Relaxed structures: MgSnN2

A uniaxial stress strained MgSnN2 along [0001]. Positive strain is tensile. Indices refer to the conventional cell of the ordered crystal (R3m). On the cubic axes of the simpler crystal in which Mg and Sn aren't told apart, [0001] is of the type <111>. The atoms and the rest of the lattice relaxed, so that the only stress is the imposed one.

MgSnN2 (R3m), +1% uniaxial strain along [0001], relaxed in PBE (Quantum ESPRESSO):
{"group": "R3m", "cell": {"a": 3.433, "c": 17.144}, "sites": [["Mg", "3a", 0, 0, 0.9955], ["N", "3a", 0, 0, 0.123], ["N", "3a", 0, 0, 0.6244], ["Sn", "3a", 0, 0, 0.507]]}

MgSnN2 (R3m), +2% uniaxial strain along [0001], relaxed in PBE (Quantum ESPRESSO):
{"group": "R3m", "cell": {"a": 3.427, "c": 17.313}, "sites": [["Mg", "3a", 0, 0, 0.9955], ["N", "3a", 0, 0, 0.1232], ["N", "3a", 0, 0, 0.6239], ["Sn", "3a", 0, 0, 0.5074]]}

MgSnN2 (R3m), +3% uniaxial strain along [0001], relaxed in PBE (Quantum ESPRESSO):
{"group": "R3m", "cell": {"a": 3.422, "c": 17.483}, "sites": [["Mg", "3a", 0, 0, 0.9954], ["N", "3a", 0, 0, 0.1234], ["N", "3a", 0, 0, 0.6234], ["Sn", "3a", 0, 0, 0.5078]]}

MgSnN2 (R3m), +3% uniaxial strain along [0001], other dimensions held, relaxed in PBE (Quantum ESPRESSO):
{"group": "R3m", "cell": {"a": 3.439, "c": 17.483}, "sites": [["Mg", "3a", 0, 0, 0.0048], ["N", "3a", 0, 0, 0.3765], ["N", "3a", 0, 0, 0.8764], ["Sn", "3a", 0, 0, 0.4923]]}
